Computed properties of NbTa2SiC4 (P3m1)

NbTa2SiC4 was built from ZrTa2SiC4 (P3m1; itself made from SiC by substitution) by replacing Zr by Nb.

Method
The geometry is from r2SCAN (our DFT code, 500 eV cutoff) under symmetry constraints. Single-point runs followed with PBEsol+SOC (GPAW). Values from the hybrid HSE06 (our DFT code) and PBEsol (our DFT code) follow a separate relaxation.

Computing times, on virtual CPUs of a shared AMD EPYC server
Method | k-points | One run
r2SCAN (our DFT code) | 13×13×4 | 52 s on 1 CPU
PBEsol (our DFT code) | 13×13×4 | 33 s on 1 CPU
PBEsol+SOC (GPAW) | 13×13×4 | not given
LAK (VASP) | 13×13×4 | not given
HSE06 (our DFT code) | 11×11×3 | 47 s on 4 CPUs
One run is the wall time to compute the 8-atom cell from scratch, at fixed geometry with those k-points, plus any analysis of its bands, orbitals and charges, which differs between methods.

The formation energy's elemental references include diamond-cubic C. HSE06 tends to make a metal's bands too wide and its moments too large, so a GGA is often nearer to measurement. The density of states is a broadened average over interpolated bands, and can be 20% or more from the value at the Fermi level itself.

Properties
Property | r2SCAN | HSE06 | PBEsol | PBEsol+SOC
Formation energy (eV/atom) | −0.100 | −0.028 | 0.041 | n/a
Volume per atom (Å³) | 13.13 | 13.03 | 12.96 | n/a
Bulk modulus (GPa) | 213 | 220 | 213 | n/a
Density of states at E_F (states/eV per atom) | 0.28 | 0.17 | 0.37 | 0.39
Shear modulus (GPa) | 88 | 91 | 77 | n/a
Debye temperature from elasticity (K) | 457 | 464 | 428 | n/a
Highest phonon at Γ (cm⁻¹) | n/a | 757 | 730 | n/a

It has no band gap in r2SCAN, and the states at the Fermi level are mainly Ta d and Nb d. It has none in HSE06 either.

Stability
At 0 K, PBEsol finds no imaginary vibration at the zone centre.

Structure
Trigonal, P3m1 (No. 156), with a = 3.297 Å, c = 11.160 Å
C 1a (0, 0, 0.7667), 1c (2/3, 1/3, 0.2441), 1b (1/3, 2/3, 0.5118), 1b (1/3, 2/3, 0.9836)
Si 1a (0, 0, 0.9384)
Nb 1c (2/3, 1/3, 0.4336)
Ta 1b (1/3, 2/3, 0.6941), 1b (1/3, 2/3, 0.1798)